Monoclinic Sb4As3I3 from first principles

The starting structure is that of Bi2Te3 (R-3m), with Bi replaced by Sb and Te replaced by equal parts of As and I in one ordered arrangement.

PBE+D3(BJ): plane-wave DFT (VASP), gave the structure

Computing times, on virtual CPUs of a shared server
Method | k-points | One run
PBE+D3(BJ) (VASP) | 8×5×8 | 4.4 min on 2 CPUs
r2SCAN (VASP) | 8×5×8 | 7.8 min on 4 CPUs
One run is the wall time to compute the 10-atom cell from scratch, at fixed geometry with those k-points, plus any analysis of its bands, orbitals and charges, which differs between methods.

The density of states is a broadened average over interpolated bands, and can be 20% or more from the value at the Fermi level itself. The formation energy's elemental references include the I2 molecule.

The crystal is monoclinic, Cm (No. 8), with a = 21.189 Å, b = 4.083 Å, c = 7.052 Å, β = 97.1°. Its sites are As 2a (0.0150, 0, 0.001), 2a (0.3151, 0, 0.095), 2a (0.8222, 0, 0.608); Sb 2a (0.8818, 0, 0.284), 2a (0.5889, 0, 0.178), 2a (0.3900, 0, 0.804), 2a (0.0930, 0, 0.732); I 2a (0.1972, 0, 0.401), 2a (0.6930, 0, 0.903), 2a (0.5039, 0, 0.496).

Property | PBE+D3(BJ)
Formation energy (eV/atom) | −0.140
Volume per atom (Å³) | 30.27
Density of states at E_F (states/eV per atom) | 0.15

It has no band gap in PBE+D3(BJ), and the states at the Fermi level are mainly Sb p and I p.